Al2In (C2/m)

This crystal was derived from Mg2In (C2/m) by replacing Mg by Al.

The geometry is from PBEsol (our DFT code, 420 eV cutoff) under symmetry constraints. Values from the hybrid HSE06 (our DFT code) follow a separate relaxation.

Computing times, on virtual CPUs of a shared AMD EPYC server
Method | k-points | One run
PBEsol (our DFT code) | 12×12×9 | 24 s on 1 CPU
r2SCAN (our DFT code) | 12×12×9 | 22 s on 1 CPU
HSE06 (our DFT code) | 10×10×7 | 36 s on 2 CPUs
RPA@r2SCAN (VASP) | n/a | not given
One run is the wall time to compute the 3-atom cell from scratch, at fixed geometry with those k-points, plus any analysis of its bands, orbitals and charges, which differs between methods. The RPA's time for a cell covers about twenty starts of its program, on the primitive cell and several k-meshes, which count as one run.

The relaxed crystal lies within 0.1 Å of the higher symmetry Immm. In a test of crystals so near a higher symmetry, about one in twenty had stopped over 1 meV per atom short of its minimum. The plasma energy is the unscreened one, from the bands' slopes on the Fermi surface, which was sampled on a fine grid of its own, and not on the k-mesh. It is not the plasmon's energy, which is shifted by transitions between bands. Among metals that have been measured, Drude fits to optical data mostly come within 10% of such values for simple and noble metals. They are up to about 40% lower for transition metals and their compounds, and lower still for strongly correlated ones. The mean over directions is a root mean square. The product ρλ of resistivity and mean free path follows from the Fermi surface alone, which was sampled on a fine grid of its own, and not on the k-mesh. It assumes one mean free path λ for all electrons, and gives neither ρ nor λ by itself. The smaller it is, the less resistivity a thin film's or wire's surfaces add. As a guide to real films it is rough: among metals that have been measured, fits to resistivity against thickness match it for some, and are larger for most, at times tenfold. The mean over directions is a harmonic one. HSE06 tends to make a metal's bands too wide and its moments too large, so a GGA is often nearer to measurement.

The crystal is monoclinic (C2/m). Its primitive cell in POSCAR format:
Al2In
1.0
5.3092 -1.4959 0.278
5.3092 1.4959 0.278
-1.6552 0 3.6261
Al In
2 1
Direct
0.3174 0.3174 0.3169
0.6826 0.6826 0.6831
0 0 0

Method | Formation energy (eV/atom) | Volume per atom (Å³) | Drude plasma energy (mean over directions), in eV | Resistivity times mean free path, ρλ (mean over directions), in 10⁻¹⁶ Ω m²
PBEsol | 0.140 | 19.66 | 11.70 | 5.60
HSE06 | 0.149 | 20.20 | n/a | n/a

It has no band gap in PBEsol, and the states at the Fermi level are mainly Al p, Al s and In p. It has none in HSE06 either.

At 0 K, PBEsol finds an imaginary vibration in a supercell of 192 atoms, which may only come from too few k-points, though r2SCAN in our DFT code finds no imaginary vibration at the zone centre. In PBEsol it is unstable against its elements. The RPA's numerical error is about 5 meV per atom in a crystal with a clear gap and 15 in one without, or at times three times that, so it doesn't resolve smaller differences. In RPA@r2SCAN (VASP), at the PBEsol geometry and so with some strain energy, this crystal's formation energy from the elements is 0.132 eV/atom.